Relaxed structures: SrIrZn2

In SrIrZn2, one Zn atom in 16 was replaced by Li, Al or Au. All runs used one cell of 32 atoms, in which the atoms and the lattice relaxed.

SrIrZn2 (P63/mmc), relaxed in PBEsol:
{"group": "P6_3/mmc", "cell": {"a": 4.293, "c": 10.507}, "sites": [["Ir", "2a", 0, 0, 0], ["Sr", "2c", "1/3", "2/3", 0.25], ["Zn", "4f", "1/3", "2/3", 0.5477]]}

SrIrZn2 (P63/mmc), relaxed in HSE06:
{"group": "P6_3/mmc", "cell": {"a": 4.338, "c": 10.761}, "sites": [["Ir", "2a", 0, 0, 0], ["Sr", "2d", "1/3", "2/3", 0.75], ["Zn", "4f", "1/3", "2/3", 0.0461]]}

SrIrZn2 (P63/mmc), relaxed in HSE12s:
{"group": "P6_3/mmc", "cell": {"a": 4.338, "c": 10.788}, "sites": [["Ir", "2a", 0, 0, 0], ["Sr", "2c", "1/3", "2/3", 0.25], ["Zn", "4f", "1/3", "2/3", 0.5462]]}

Li substituting for Zn in SrIrZn2 (P63/mmc), 1 in 16, relaxed in r2SCAN:
{"group": "P3m1", "cell": {"a": 8.62, "c": 10.677}, "sites": [["Ir", "1b", "1/3", "2/3", 0.4939], ["Ir", "1b", "1/3", "2/3", 0.9943], ["Ir", "3d", 0.3328, 0.1664, 0.0008], ["Ir", "3d", 0.3386, 0.1693, 0.4978], ["Li", "1a", 0, 0, 0.541], ["Sr", "1a", 0, 0, 0.2514], ["Sr", "1c", "2/3", "1/3", 0.7498], ["Sr", "3d", 0.0005, 0.5003, 0.2509], ["Sr", "3d", 0.1679, 0.3358, 0.752], ["Zn", "1a", 0, 0, 0.9529], ["Zn", "1c", "2/3", "1/3", 0.0469], ["Zn", "1c", "2/3", "1/3", 0.4526], ["Zn", "3d", 0.0026, 0.5013, 0.5471], ["Zn", "3d", 0.1642, 0.3284, 0.4564], ["Zn", "3d", 0.1671, 0.3342, 0.0462], ["Zn", "3d", 0.5006, 0.0012, 0.9546]]}

Li substituting for Zn in SrIrZn2 (P63/mmc), 1 in 16, relaxed in PBEsol:
{"group": "P3m1", "cell": {"a": 8.587, "c": 10.49}, "sites": [["Ir", "1b", "1/3", "2/3", 0.0024], ["Ir", "1b", "1/3", "2/3", 0.5027], ["Ir", "3d", 0.3334, 0.1667, 0.9975], ["Ir", "3d", 0.3377, 0.1688, 0.494], ["Li", "1a", 0, 0, 0.5446], ["Sr", "1a", 0, 0, 0.253], ["Sr", "1c", "2/3", "1/3", 0.7508], ["Sr", "3d", 0.0005, 0.5002, 0.2507], ["Sr", "3d", 0.1681, 0.3362, 0.7521], ["Zn", "1a", 0, 0, 0.9512], ["Zn", "1c", "2/3", "1/3", 0.0479], ["Zn", "1c", "2/3", "1/3", 0.4501], ["Zn", "3d", 0.0004, 0.5002, 0.5489], ["Zn", "3d", 0.0004, 0.5002, 0.953], ["Zn", "3d", 0.1651, 0.3301, 0.4546], ["Zn", "3d", 0.1662, 0.3323, 0.0483]]}

Li substituting for Zn in SrIrZn2 (P63/mmc), 1 in 16, relaxed in HSE06 (doubtful: this method may have relaxed the cell to another structure than the given one):
{"group": "P3m1", "cell": {"a": 8.635, "c": 10.882}, "sites": [["Ir", "1b", "1/3", "2/3", 0.456], ["Ir", "1b", "1/3", "2/3", 0.9564], ["Ir", "3d", 0.3296, 0.1648, 0.0153], ["Ir", "3d", 0.3415, 0.1707, 0.5127], ["Li", "1a", 0, 0, 0.5413], ["Sr", "1a", 0, 0, 0.2465], ["Sr", "1c", "2/3", "1/3", 0.7423], ["Sr", "3d", 0.1656, 0.3311, 0.7516], ["Sr", "3d", 0.5006, 0.0011, 0.2524], ["Zn", "1a", 0, 0, 0.9572], ["Zn", "1c", "2/3", "1/3", 0.0488], ["Zn", "1c", "2/3", "1/3", 0.4541], ["Zn", "3d", 0.013, 0.5065, 0.5449], ["Zn", "3d", 0.1612, 0.3225, 0.4574], ["Zn", "3d", 0.1723, 0.3446, 0.0436], ["Zn", "3d", 0.5037, 0.0074, 0.9546]]}

Li substituting for Zn in SrIrZn2 (P63/mmc), 1 in 16, relaxed in HSE12s (doubtful: this method may have relaxed the cell to another structure than the given one):
{"group": "P3m1", "cell": {"a": 8.633, "c": 10.918}, "sites": [["Ir", "1b", "1/3", "2/3", 0.4542], ["Ir", "1b", "1/3", "2/3", 0.9545], ["Ir", "3d", 0.3296, 0.1648, 0.0165], ["Ir", "3d", 0.3414, 0.1707, 0.514], ["Li", "1a", 0, 0, 0.5416], ["Sr", "1a", 0, 0, 0.2458], ["Sr", "1c", "2/3", "1/3", 0.7413], ["Sr", "3d", 0.1654, 0.3307, 0.7514], ["Sr", "3d", 0.5007, 0.0013, 0.2525], ["Zn", "1a", 0, 0, 0.9577], ["Zn", "1c", "2/3", "1/3", 0.0491], ["Zn", "1c", "2/3", "1/3", 0.4546], ["Zn", "3d", 0.0135, 0.5068, 0.5445], ["Zn", "3d", 0.1611, 0.3222, 0.4572], ["Zn", "3d", 0.1726, 0.3452, 0.0433], ["Zn", "3d", 0.5039, 0.0077, 0.9544]]}

Al substituting for Zn in SrIrZn2 (P63/mmc), 1 in 16, relaxed in r2SCAN:
{"group": "P3m1", "cell": {"a": 8.6, "c": 10.803}, "sites": [["Al", "1a", 0, 0, 0.5428], ["Ir", "1b", "1/3", "2/3", 0.4713], ["Ir", "1b", "1/3", "2/3", 0.9679], ["Ir", "3d", 0.3289, 0.1645, 0.515], ["Ir", "3d", 0.3307, 0.1654, 0.0124], ["Sr", "1a", 0, 0, 0.2402], ["Sr", "1c", "2/3", "1/3", 0.7481], ["Sr", "3d", 0.1678, 0.3355, 0.7499], ["Sr", "3d", 0.5007, 0.0015, 0.2507], ["Zn", "1a", 0, 0, 0.9532], ["Zn", "1c", "2/3", "1/3", 0.0487], ["Zn", "1c", "2/3", "1/3", 0.4598], ["Zn", "3d", 0.0052, 0.5026, 0.5434], ["Zn", "3d", 0.1654, 0.3309, 0.4524], ["Zn", "3d", 0.1707, 0.3413, 0.0437], ["Zn", "3d", 0.5027, 0.0055, 0.9552]]}

Al substituting for Zn in SrIrZn2 (P63/mmc), 1 in 16, relaxed in PBEsol:
{"group": "P3m1", "cell": {"a": 8.56, "c": 10.635}, "sites": [["Al", "1a", 0, 0, 0.5459], ["Ir", "1b", "1/3", "2/3", 0.4694], ["Ir", "1b", "1/3", "2/3", 0.9663], ["Ir", "3d", 0.3298, 0.1649, 0.5155], ["Ir", "3d", 0.3304, 0.1652, 0.0131], ["Sr", "1a", 0, 0, 0.2398], ["Sr", "1c", "2/3", "1/3", 0.7473], ["Sr", "3d", 0.1679, 0.3357, 0.7503], ["Sr", "3d", 0.5009, 0.0017, 0.2507], ["Zn", "1a", 0, 0, 0.9509], ["Zn", "1c", "2/3", "1/3", 0.0503], ["Zn", "1c", "2/3", "1/3", 0.4574], ["Zn", "3d", 0.0064, 0.5032, 0.5454], ["Zn", "3d", 0.165, 0.33, 0.4503], ["Zn", "3d", 0.1711, 0.3423, 0.0456], ["Zn", "3d", 0.5031, 0.0061, 0.9534]]}

Al substituting for Zn in SrIrZn2 (P63/mmc), 1 in 16, relaxed in HSE06 (doubtful: the cells may differ in a second way, such as a distortion that only some of them made, so their differences needn't come from the stated change):
{"group": "P3m1", "cell": {"a": 8.629, "c": 10.95}, "sites": [["Al", "1a", 0, 0, 0.5436], ["Ir", "1b", "1/3", "2/3", 0.4583], ["Ir", "1b", "1/3", "2/3", 0.9555], ["Ir", "3d", 0.3276, 0.1638, 0.5214], ["Ir", "3d", 0.3295, 0.1648, 0.0179], ["Sr", "1a", 0, 0, 0.2385], ["Sr", "1c", "2/3", "1/3", 0.7458], ["Sr", "3d", 0.1666, 0.3332, 0.7491], ["Sr", "3d", 0.501, 0.0019, 0.2505], ["Zn", "1a", 0, 0, 0.9545], ["Zn", "1c", "2/3", "1/3", 0.0499], ["Zn", "1c", "2/3", "1/3", 0.4622], ["Zn", "3d", 0.0084, 0.5042, 0.5419], ["Zn", "3d", 0.1645, 0.329, 0.4523], ["Zn", "3d", 0.1727, 0.3455, 0.0426], ["Zn", "3d", 0.5038, 0.0076, 0.9549]]}

Al substituting for Zn in SrIrZn2 (P63/mmc), 1 in 16, relaxed in HSE12s (doubtful: the cells may differ in a second way, such as a distortion that only some of them made, so their differences needn't come from the stated change):
{"group": "P3m1", "cell": {"a": 8.622, "c": 11.002}, "sites": [["Al", "1a", 0, 0, 0.5443], ["Ir", "1b", "1/3", "2/3", 0.4545], ["Ir", "1b", "1/3", "2/3", 0.9525], ["Ir", "3d", 0.327, 0.1635, 0.5237], ["Ir", "3d", 0.3295, 0.1648, 0.0197], ["Sr", "1a", 0, 0, 0.2377], ["Sr", "1c", "2/3", "1/3", 0.7448], ["Sr", "3d", 0.1663, 0.3326, 0.749], ["Sr", "3d", 0.501, 0.0019, 0.25], ["Zn", "1a", 0, 0, 0.9553], ["Zn", "1c", "2/3", "1/3", 0.0503], ["Zn", "1c", "2/3", "1/3", 0.4623], ["Zn", "3d", 0.0095, 0.5047, 0.5413], ["Zn", "3d", 0.1642, 0.3284, 0.4522], ["Zn", "3d", 0.1732, 0.3464, 0.0421], ["Zn", "3d", 0.504, 0.0081, 0.9546]]}

Au substituting for Zn in SrIrZn2 (P63/mmc), 1 in 16, relaxed in r2SCAN:
{"group": "P3m1", "cell": {"a": 8.627, "c": 10.765}, "sites": [["Au", "1a", 0, 0, 0.5598], ["Ir", "1b", "1/3", "2/3", 0.0302], ["Ir", "1b", "1/3", "2/3", 0.5353], ["Ir", "3d", 0.3358, 0.1679, 0.9872], ["Ir", "3d", 0.3386, 0.1693, 0.4818], ["Sr", "1a", 0, 0, 0.2604], ["Sr", "1c", "2/3", "1/3", 0.7508], ["Sr", "3d", 0.1654, 0.3309, 0.7517], ["Sr", "3d", 0.5013, 0.0026, 0.2492], ["Zn", "1a", 0, 0, 0.9585], ["Zn", "1c", "2/3", "1/3", 0.04], ["Zn", "1c", "2/3", "1/3", 0.4474], ["Zn", "3d", 0.0071, 0.5036, 0.9562], ["Zn", "3d", 0.1641, 0.3282, 0.0463], ["Zn", "3d", 0.1709, 0.3418, 0.4565], ["Zn", "3d", 0.5023, 0.0046, 0.5436]]}

Au substituting for Zn in SrIrZn2 (P63/mmc), 1 in 16, relaxed in PBEsol:
{"group": "P3m1", "cell": {"a": 8.604, "c": 10.54}, "sites": [["Au", "1a", 0, 0, 0.5586], ["Ir", "1b", "1/3", "2/3", 0.021], ["Ir", "1b", "1/3", "2/3", 0.5264], ["Ir", "3d", 0.3351, 0.1675, 0.9909], ["Ir", "3d", 0.3394, 0.1697, 0.4854], ["Sr", "1a", 0, 0, 0.2579], ["Sr", "1c", "2/3", "1/3", 0.7501], ["Sr", "3d", 0.1657, 0.3314, 0.7518], ["Sr", "3d", 0.501, 0.0021, 0.2494], ["Zn", "1a", 0, 0, 0.9561], ["Zn", "1c", "2/3", "1/3", 0.0429], ["Zn", "1c", "2/3", "1/3", 0.4466], ["Zn", "3d", 0.005, 0.5025, 0.9537], ["Zn", "3d", 0.1646, 0.3292, 0.0485], ["Zn", "3d", 0.1699, 0.3398, 0.4543], ["Zn", "3d", 0.5018, 0.0037, 0.5462]]}

Au substituting for Zn in SrIrZn2 (P63/mmc), 1 in 16, relaxed in HSE06 (doubtful: the cells may differ in a second way, such as a distortion that only some of them made, so their differences needn't come from the stated change):
{"group": "P3m1", "cell": {"a": 8.66, "c": 10.905}, "sites": [["Au", "1a", 0, 0, 0.5591], ["Ir", "1b", "1/3", "2/3", 0.0423], ["Ir", "1b", "1/3", "2/3", 0.5458], ["Ir", "3d", 0.3369, 0.1685, 0.4775], ["Ir", "3d", 0.3371, 0.1685, 0.9823], ["Sr", "1a", 0, 0, 0.2641], ["Sr", "1c", "2/3", "1/3", 0.7534], ["Sr", "3d", 0.1647, 0.3293, 0.7508], ["Sr", "3d", 0.5016, 0.0033, 0.2497], ["Zn", "1a", 0, 0, 0.9573], ["Zn", "1c", "2/3", "1/3", 0.0397], ["Zn", "1c", "2/3", "1/3", 0.4463], ["Zn", "3d", 0.0111, 0.5055, 0.957], ["Zn", "3d", 0.1631, 0.3261, 0.0461], ["Zn", "3d", 0.1721, 0.3443, 0.4578], ["Zn", "3d", 0.5033, 0.0066, 0.5429]]}

Au substituting for Zn in SrIrZn2 (P63/mmc), 1 in 16, relaxed in HSE12s (doubtful: the cells may differ in a second way, such as a distortion that only some of them made, so their differences needn't come from the stated change):
{"group": "P3m1", "cell": {"a": 8.657, "c": 10.944}, "sites": [["Au", "1a", 0, 0, 0.5595], ["Ir", "1b", "1/3", "2/3", 0.0444], ["Ir", "1b", "1/3", "2/3", 0.5475], ["Ir", "3d", 0.3371, 0.1685, 0.4759], ["Ir", "3d", 0.3371, 0.1686, 0.9807], ["Sr", "1a", 0, 0, 0.2657], ["Sr", "1c", "2/3", "1/3", 0.7544], ["Sr", "3d", 0.1645, 0.329, 0.7508], ["Sr", "3d", 0.5016, 0.0032, 0.25], ["Zn", "1a", 0, 0, 0.957], ["Zn", "1c", "2/3", "1/3", 0.0395], ["Zn", "1c", "2/3", "1/3", 0.4456], ["Zn", "3d", 0.0117, 0.5059, 0.9574], ["Zn", "3d", 0.1628, 0.3257, 0.0461], ["Zn", "3d", 0.1722, 0.3444, 0.4583], ["Zn", "3d", 0.5035, 0.007, 0.5429]]}
